Relaxed structures: InGaAsSb

The amount of Cd in strained InGaAsSb was varied, by putting it in place of one In atom in cells of 32 and 16 atoms. In each cell the atoms and the lattice normal to the strained plane relaxed.

InGaAsSb (Pmm2), under -1.5% of biaxial strain in the (001) plane ({001} on the underlying tetragonal axes), relaxed in PBEsol (VASP):
{"group": "Pmm2", "cell": {"a": 4.226, "b": 4.26, "c": 6.217}, "sites": [["As", "1c", 0.5, 0, 0.7671], ["Ga", "1a", 0, 0, 0.9841], ["In", "1d", 0.5, 0.5, 0.5183], ["Sb", "1b", 0, 0.5, 0.2304]]}

Cd substituting for In in InGaAsSb (Pmm2), under -1.5% of biaxial strain in the (001) plane ({001} on the underlying tetragonal axes), 12.5% Cd, relaxed in PBEsol (VASP):
{"group": "Fmm2", "cell": {"a": 16.904, "b": 17.039, "c": 12.512}, "sites": [["As", "8c", 0, 0.1247, 0.6343], ["As", "8c", 0, 0.1252, 0.133], ["As", "16e", 0.2488, 0.1246, 0.6333], ["Cd", "4a", 0, 0, 0.5147], ["Ga", "16e", 0.1236, 0.1261, 0.7422], ["Ga", "16e", 0.1258, 0.1237, 0.2407], ["In", "4a", 0, 0, 0.0094], ["In", "8b", 0.25, 0.25, 0.0105], ["In", "8c", 0, 0.2488, 0.5108], ["In", "8d", 0.2468, 0, 0.5075], ["Sb", "8d", 0.1201, 0, 0.3644], ["Sb", "8d", 0.1259, 0, 0.8647], ["Sb", "16e", 0.1252, 0.2487, 0.3651]]}

Cd substituting for In in InGaAsSb (Pmm2), under -1.5% of biaxial strain in the (001) plane ({001} on the underlying tetragonal axes), 25% Cd, relaxed in PBEsol (VASP):
16
Lattice="-8.4518 0 0 0 8.5193 0 4.2259 4.2596 -6.2541" pbc="T T T"
Sb -4.241 6.389 -4.832
Sb 0.015 6.389 -4.832
Sb -4.314 10.649 -4.802
Sb 0.089 10.649 -4.802
In -2.113 2.13 -3.056
In -6.339 6.389 -2.98
In -2.113 6.389 -3.02
Cd -6.339 2.13 -2.915
As -6.339 4.261 -1.451
As -2.113 4.25 -1.467
As -6.339 8.518 -1.451
As -2.113 8.529 -1.467
Ga -4.243 4.286 -0.112
Ga 0.017 4.286 -0.112
Ga -4.243 8.493 -0.112
Ga 0.017 8.493 -0.112
